Computed properties of MoTiS4 (P-3m1)

This crystal was derived from MoReTe4 (P-3m1; itself made from MoTe2 by substitution) by replacing Te by S, then replacing Re by Ti.

PBE+D3(BJ): plane-wave DFT (GPAW), gave the structure
SCAN: meta-GGA DFT (VASP), at the PBE+D3(BJ) geometry
LDA: plane-wave DFT (VASP), relaxed for itself

Computing times, on virtual CPUs of a shared server
Method | k-points | One run
PBE+D3(BJ) (GPAW) | 11×11×1 | 2.2 min on 4 CPUs
LDA (VASP) | 11×11×1 | not given
SCAN (VASP) | 11×11×1 | not given
One run is the wall time to compute the 12-atom cell from scratch, at fixed geometry with those k-points, plus any analysis of its bands, orbitals and charges, which differs between methods.

The density of states is a broadened average over interpolated bands, and can be 20% or more from the value at the Fermi level itself. The formation energy's elemental references include the S8 molecule.

Method | Formation energy (eV/atom) | Volume per atom (Å³) | Density of states within 0.4 eV of E_F (states/eV per atom)
PBE+D3(BJ) | −1.133 | 17.74 | 0.20
SCAN | n/a | n/a | 0.15
LDA | −1.190 | 17.34 | 0.23

It has no band gap in PBE+D3(BJ), and the states at the Fermi level are mainly Ti d and S p.

{"space_group": "P-3m1 (No. 164)", "abc_angstrom": [3.218, 3.218, 23.731], "angles": [90, 90, 120], "sites": [["Mo", "2d", 0.3333, 0.6667, 0.3743], ["S", "2d", 0.3333, 0.6667, 0.0604], ["S", "2d", 0.3333, 0.6667, 0.1891], ["S", "2d", 0.6667, 0.3333, 0.4392], ["S", "2d", 0.6667, 0.3333, 0.3093], ["Ti", "2d", 0.6667, 0.3333, 0.1245]]}